Crystal record: BeCd5S6 (P3m1)

BeCd5S6 was modelled from BeZn5Te6 (P3m1; itself made from ZnTe by substitution) by replacing Zn by Cd, then replacing Te by S.

VASP relaxed the cell in HSE06, with PBE PAW potentials (Be, S, Cd), a 520 eV cutoff, Gaussian smearing of 0.02 eV, 25% exact exchange screened at 0.2 1/Å, and energies, forces and stresses corrected to twice the k-points along each axis by r2SCAN's change. A copy was also relaxed with r2SCAN (VASP) and the machine-learned potential SevenNet-l3i5.

Computing times, on virtual CPUs of a shared AMD EPYC server
Method | k-points | One run
HSE06 (VASP) | 4×4×1 | 5.4 min on 8 CPUs
r2SCAN (VASP) | 8×8×2 | 3.3 min on 4 CPUs
MS0 (VASP) | 8×8×2 | 4.9 min on 2 CPUs
revTPSS (VASP) | 8×8×2 | 17 min on 4 CPUs
SevenNet-l3i5 | n/a | under 1 s on 1 CPU
One run is the wall time to compute the 12-atom cell from scratch, at fixed geometry with those k-points, plus any analysis of its bands, orbitals and charges, which differs between methods. Semilocal runs correct the energies, forces and stresses of HSE06 (VASP) for a coarse k-mesh, and a single run's time leaves them out.

A machine-learned potential finds that this structure, once disturbed, distorts and gains at least 33 meV per atom. The formation energy's elemental references include the S8 molecule. The HSE06 k-mesh is coarse, which can put its gap about 0.05 eV off.

The crystal is trigonal (P3m1). Its primitive cell in POSCAR format:
BeCd5S6
1.0
0 -3.5042 2.0232
0 3.5042 2.0232
-20.0901 0 0
Be Cd S
1 5 6
Direct
0.3333 0.6667 0.0039
0.6667 0.3333 0.1535
0.3333 0.6667 0.3273
0.6667 0.3333 0.5009
0.3333 0.6667 0.6746
0.6667 0.3333 0.8486
0.3333 0.6667 0.1067
0.6667 0.3333 0.2794
0.3333 0.6667 0.4531
0.6667 0.3333 0.6268
0.3333 0.6667 0.8004
0.6667 0.3333 0.9749

Property | Method and value
Band gap (eV) | HSE06 gives 2.34, r2SCAN gives 1.74
Formation energy (eV/atom) | HSE06 gives −0.725, r2SCAN gives −0.783, SevenNet-l3i5 gives −0.633
Volume per atom (Å³) | HSE06 gives 23.74, r2SCAN gives 23.68, SevenNet-l3i5 gives 24.25
Harmonic-mean electron mass (m_e) | HSE06 gives 0.198, r2SCAN gives 0.188

In HSE06 the gap is direct; the valence edge is mainly S p; the conduction edge is mainly Cd s and S s.

At 0 K, SevenNet-l3i5 finds it unstable against strain.